Relaxed structures: MgPb3S3Se

In MgPb3S3Se, one Se atom in 4 was replaced by P or As. All runs used one cell of 32 atoms, in which the atoms and the lattice relaxed.

MgPb3S3Se (R3m), relaxed in r2SCAN+rVV10:
{"group": "R3m", "cell": {"a": 4.085, "c": 40.942}, "sites": [["Mg", "3a", 0, 0, 0.1257], ["Pb", "3a", 0, 0, 0.3816], ["Pb", "3a", 0, 0, 0.6226], ["Pb", "3a", 0, 0, 0.8699], ["S", "3a", 0, 0, 0.2463], ["S", "3a", 0, 0, 0.4922], ["S", "3a", 0, 0, 0.7594], ["Se", "3a", 0, 0, 0.0022]]}

P substituting for Se in MgPb3S3Se (R3m), 1 in 4, relaxed in r2SCAN:
{"group": "R3m", "cell": {"a": 8.161, "c": 41.073}, "sites": [["Mg", "3a", 0, 0, 0.6259], ["Mg", "9b", 0.1682, 0.3365, 0.9587], ["P", "3a", 0, 0, 0.502], ["Pb", "3a", 0, 0, 0.1216], ["Pb", "3a", 0, 0, 0.3698], ["Pb", "3a", 0, 0, 0.8829], ["Pb", "9b", 0.0026, 0.5013, 0.3706], ["Pb", "9b", 0.0109, 0.5054, 0.1253], ["Pb", "9b", 0.172, 0.3439, 0.213], ["S", "3a", 0, 0, 0.2597], ["S", "3a", 0, 0, 0.7452], ["S", "3a", 0, 0, 0.9906], ["S", "9b", 0.002, 0.501, 0.2589], ["S", "9b", 0.167, 0.334, 0.3254], ["S", "9b", 0.1672, 0.3344, 0.0799], ["Se", "9b", 0.1667, 0.3334, 0.8356]]}

P substituting for Se in MgPb3S3Se (R3m), 1 in 4, relaxed in PBEsol:
{"group": "R3m", "cell": {"a": 8.091, "c": 40.531}, "sites": [["Mg", "3a", 0, 0, 0.6259], ["Mg", "9b", 0.1683, 0.3366, 0.9586], ["P", "3a", 0, 0, 0.5021], ["Pb", "3a", 0, 0, 0.1219], ["Pb", "3a", 0, 0, 0.3699], ["Pb", "3a", 0, 0, 0.8827], ["Pb", "9b", 0.0025, 0.5012, 0.3706], ["Pb", "9b", 0.0107, 0.5053, 0.125], ["Pb", "9b", 0.1722, 0.3444, 0.213], ["S", "3a", 0, 0, 0.2595], ["S", "3a", 0, 0, 0.7459], ["S", "3a", 0, 0, 0.9911], ["S", "9b", 0.0013, 0.5007, 0.2591], ["S", "9b", 0.1669, 0.3339, 0.3254], ["S", "9b", 0.1672, 0.3344, 0.0797], ["Se", "9b", 0.1668, 0.3335, 0.8356]]}

P substituting for Se in MgPb3S3Se (R3m), 1 in 4, relaxed in r2SCAN+rVV10:
{"group": "R3m", "cell": {"a": 8.117, "c": 40.902}, "sites": [["Mg", "3a", 0, 0, 0.6259], ["Mg", "9b", 0.1683, 0.3365, 0.9587], ["P", "3a", 0, 0, 0.5021], ["Pb", "3a", 0, 0, 0.1217], ["Pb", "3a", 0, 0, 0.3698], ["Pb", "3a", 0, 0, 0.8828], ["Pb", "9b", 0.0023, 0.5011, 0.3706], ["Pb", "9b", 0.0104, 0.5052, 0.1252], ["Pb", "9b", 0.1719, 0.3439, 0.213], ["S", "3a", 0, 0, 0.2596], ["S", "3a", 0, 0, 0.7456], ["S", "3a", 0, 0, 0.9908], ["S", "9b", 0.0017, 0.5009, 0.259], ["S", "9b", 0.167, 0.334, 0.3254], ["S", "9b", 0.1672, 0.3345, 0.0799], ["Se", "9b", 0.1667, 0.3335, 0.8356]]}

As substituting for Se in MgPb3S3Se (R3m), 1 in 4, relaxed in r2SCAN:
{"group": "R3m", "cell": {"a": 8.175, "c": 41.143}, "sites": [["As", "3a", 0, 0, 0.5021], ["Mg", "3a", 0, 0, 0.6259], ["Mg", "9b", 0.1676, 0.3353, 0.9589], ["Pb", "3a", 0, 0, 0.1218], ["Pb", "3a", 0, 0, 0.3699], ["Pb", "3a", 0, 0, 0.8827], ["Pb", "9b", 0.002, 0.501, 0.3704], ["Pb", "9b", 0.0065, 0.5033, 0.1246], ["Pb", "9b", 0.1699, 0.3398, 0.2136], ["S", "3a", 0, 0, 0.2603], ["S", "3a", 0, 0, 0.7447], ["S", "3a", 0, 0, 0.9908], ["S", "9b", 0.0015, 0.5007, 0.259], ["S", "9b", 0.167, 0.3339, 0.0798], ["S", "9b", 0.167, 0.334, 0.3254], ["Se", "9b", 0.1667, 0.3335, 0.8356]]}

As substituting for Se in MgPb3S3Se (R3m), 1 in 4, relaxed in PBEsol:
{"group": "R3m", "cell": {"a": 8.105, "c": 40.606}, "sites": [["As", "3a", 0, 0, 0.9979], ["Mg", "3a", 0, 0, 0.8741], ["Mg", "9b", 0.0019, 0.501, 0.8745], ["Pb", "3a", 0, 0, 0.1301], ["Pb", "3a", 0, 0, 0.3779], ["Pb", "3a", 0, 0, 0.6175], ["Pb", "9b", 0.0064, 0.5032, 0.6196], ["Pb", "9b", 0.1676, 0.3351, 0.463], ["Pb", "9b", 0.1697, 0.3395, 0.7091], ["S", "3a", 0, 0, 0.2398], ["S", "3a", 0, 0, 0.5088], ["S", "3a", 0, 0, 0.7547], ["S", "9b", 0.0005, 0.5003, 0.7537], ["S", "9b", 0.0005, 0.5003, 0.5079], ["S", "9b", 0.1671, 0.3341, 0.5742], ["Se", "9b", 0.0002, 0.5001, 0.9977]]}

As substituting for Se in MgPb3S3Se (R3m), 1 in 4, relaxed in r2SCAN+rVV10:
{"group": "R3m", "cell": {"a": 8.13, "c": 40.975}, "sites": [["As", "3a", 0, 0, 0.5021], ["Mg", "3a", 0, 0, 0.6259], ["Mg", "9b", 0.1676, 0.3352, 0.9589], ["Pb", "3a", 0, 0, 0.122], ["Pb", "3a", 0, 0, 0.3699], ["Pb", "3a", 0, 0, 0.8826], ["Pb", "9b", 0.0016, 0.5008, 0.3704], ["Pb", "9b", 0.0062, 0.5031, 0.1245], ["Pb", "9b", 0.1698, 0.3396, 0.2136], ["S", "3a", 0, 0, 0.2602], ["S", "3a", 0, 0, 0.745], ["S", "3a", 0, 0, 0.9909], ["S", "9b", 0.0013, 0.5007, 0.259], ["S", "9b", 0.167, 0.334, 0.0798], ["S", "9b", 0.167, 0.3341, 0.3254], ["Se", "9b", 0.1667, 0.3335, 0.8356]]}
